Relaxed structures: YSi2

In YSi2, every Y atom was replaced by Sc, Sr, La or Lu. Each began in the structure of YSi2, and the atoms and the lattice relaxed within its symmetry.

YSi2 (I41/amd), relaxed in r2SCAN (our DFT code):
{"group": "I4_1/amd", "origin": 2, "cell": {"a": 3.977, "c": 14.553}, "sites": [["Si", "8e", 0, 0.25, 0.2927], ["Y", "4a", 0, 0.25, 0.875]]}

YSi2 (I41/amd), relaxed in r2SCAN+D3(BJ) (our DFT code):
{"group": "I4_1/amd", "origin": 2, "cell": {"a": 3.952, "c": 14.474}, "sites": [["Si", "8e", 0, 0.25, 0.7927], ["Y", "4b", 0, 0.25, 0.375]]}

ScSi2 (I41/amd), unstable to distortion according to a learned potential, relaxed in r2SCAN (our DFT code):
{"group": "I4_1/amd", "origin": 2, "cell": {"a": 3.715, "c": 15.006}, "sites": [["Sc", "4b", 0, 0.25, 0.375], ["Si", "8e", 0, 0.25, 0.7959]]}

ScSi2 (I41/amd), unstable to distortion according to a learned potential, relaxed in r2SCAN+D3(BJ) (our DFT code):
{"group": "I4_1/amd", "origin": 2, "cell": {"a": 3.695, "c": 14.881}, "sites": [["Sc", "4b", 0, 0.25, 0.375], ["Si", "8e", 0, 0.25, 0.7958]]}

SrSi2 (I41/amd), relaxed in r2SCAN (our DFT code):
{"group": "I4_1/amd", "origin": 2, "cell": {"a": 4.446, "c": 13.837}, "sites": [["Si", "8e", 0, 0.25, 0.2912], ["Sr", "4a", 0, 0.25, 0.875]]}

SrSi2 (I41/amd), relaxed in r2SCAN+D3(BJ) (our DFT code):
{"group": "I4_1/amd", "origin": 2, "cell": {"a": 4.409, "c": 13.778}, "sites": [["Si", "8e", 0, 0.25, 0.7911], ["Sr", "4b", 0, 0.25, 0.375]]}

LaSi2 (I41/amd), relaxed in r2SCAN (our DFT code):
{"group": "I4_1/amd", "origin": 2, "cell": {"a": 4.371, "c": 13.718}, "sites": [["La", "4a", 0, 0.25, 0.875], ["Si", "8e", 0, 0.25, 0.2899]]}

LaSi2 (I41/amd), relaxed in r2SCAN+D3(BJ) (our DFT code):
{"group": "I4_1/amd", "origin": 2, "cell": {"a": 4.337, "c": 13.675}, "sites": [["La", "4b", 0, 0.25, 0.375], ["Si", "8e", 0, 0.25, 0.7899]]}

LuSi2 (I41/amd), relaxed in r2SCAN (our DFT code):
{"group": "I4_1/amd", "origin": 2, "cell": {"a": 3.817, "c": 14.996}, "sites": [["Lu", "4b", 0, 0.25, 0.375], ["Si", "8e", 0, 0.25, 0.7947]]}

LuSi2 (I41/amd), relaxed in r2SCAN+D3(BJ) (our DFT code):
{"group": "I4_1/amd", "origin": 2, "cell": {"a": 3.797, "c": 14.876}, "sites": [["Lu", "4a", 0, 0.25, 0.875], ["Si", "8e", 0, 0.25, 0.2946]]}

LuSi2 (I41/amd), relaxed in optB88-vdW (CP2K):
{"group": "I4_1/amd", "origin": 2, "cell": {"a": 3.812, "c": 15.357}, "sites": [["Lu", "4a", 0, 0.25, 0.875], ["Si", "8e", 0, 0.25, 0.2953]]}

LaSi2 (I41/amd), held on the lattice of YSi2, relaxed in r2SCAN (our DFT code):
{"group": "I4_1/amd", "origin": 2, "cell": {"a": 3.977, "c": 14.552}, "sites": [["La", "4a", 0, 0.25, 0.875], ["Si", "8e", 0, 0.25, 0.2918]]}

LaSi2 (I41/amd), held on the lattice of YSi2, relaxed in r2SCAN+D3(BJ) (our DFT code):
{"group": "I4_1/amd", "origin": 2, "cell": {"a": 3.952, "c": 14.473}, "sites": [["La", "4a", 0, 0.25, 0.875], ["Si", "8e", 0, 0.25, 0.2919]]}
